Crystal record: K2SnHfTe4 (P2/m)

This crystal was modelled from K2SnHfSe4 (P2/m) by replacing Se by Te.

Method
Our DFT code relaxed the cell in r2SCAN, with our DFT code's soft PAW datasets, plane waves to 500 eV, Gaussian smearing of 0.02 eV. That geometry also served for the hybrid HSE06 (PySCF). A copy was also relaxed with PBEsol (our DFT code) and the machine-learned potential SevenNet-l3i5.

Computing times, on virtual CPUs of a shared Intel Xeon server
Method | k-points | One run
r2SCAN (our DFT code) | 4×6×3 | 2.4 min on 1 CPU
PBEsol (our DFT code) | 4×6×3 | 87 s on 1 CPU
mBEEF (VASP) | 4×6×3 | not given
mBJ (VASP) | 4×6×3 | not given
HSE06 (PySCF) | 2×3×2 | not given
SevenNet-l3i5 | n/a | under 1 s on 1 CPU
One run is the wall time to compute the 8-atom cell from scratch, at fixed geometry with those k-points, plus any analysis of its bands, orbitals and charges, which differs between methods.

Spin-orbit coupling is left out of the properties listed below, though the crystal holds Te.

Structure
The crystal is monoclinic (P2/m). Its primitive cell in fractional coordinates:
a, b, c = 7.827, 4.374, 8.411 Å; α, β, γ = 90°, 106.52°, 90°
K 0 0 0
K 0.5 0.5 0
Te 0.2152 0 0.6974
Te 0.7848 0 0.3026
Te 0.2409 0.5 0.2959
Te 0.7591 0.5 0.7041
Sn 0.5 0 0.5
Hf 0 0.5 0.5

K has 6 Te at 3.43 to 3.63 Å; Hf has 6 Te at 2.89 to 2.96 Å; Sn has 6 Te at 3.14 Å.

Properties
Property | r2SCAN | HSE06 | PBEsol | SevenNet-l3i5
Band gap (eV) | 0.15 | 0.47 | 0.00 | n/a
Formation energy (eV/atom) | −0.960 | n/a | −0.797 | −0.820
Volume per atom (Å³) | 34.51 | n/a | 33.22 | 35.23
Bulk modulus (GPa) | n/a | n/a | 30 | 20
Shear modulus (GPa) | n/a | n/a | 18 | 11
Debye temperature from elasticity (K) | n/a | n/a | 188 | 149

The hybrid M05 in the program VASP has no result, as it failed a test of convergence.

Stability
At 0 K, r2SCAN finds no imaginary vibration at the zone centre.